Relaxed structures: Ti3Co3GeSi2

In Ti3Co3GeSi2, every Co atom was replaced by Ni, Ir or Pt. Each began in the structure of Ti3Co3GeSi2, and the atoms and the lattice relaxed within its symmetry.

Ti3Ni3GeSi2 (P-6), relaxed in PBE (VASP):
{"group": "P-6", "cell": {"a": 6.171, "c": 3.679}, "sites": [["Ge", "1a", 0, 0, 0], ["Ni", "3j", 0.4267, 0.3427, 0], ["Si", "1c", "1/3", "2/3", 0], ["Si", "1f", "2/3", "1/3", 0.5], ["Ti", "3k", 0.0903, 0.3387, 0.5]]}

Ti3Pt3GeSi2 (P-6), held on the lattice of Ti3Co3GeSi2, relaxed in PBE (VASP):
{"group": "P-6", "cell": {"a": 6.094, "c": 3.699}, "sites": [["Ge", "1a", 0, 0, 0], ["Pt", "3j", 0.4171, 0.3434, 0], ["Si", "1c", "1/3", "2/3", 0], ["Si", "1f", "2/3", "1/3", 0.5], ["Ti", "3k", 0.0846, 0.3369, 0.5]]}
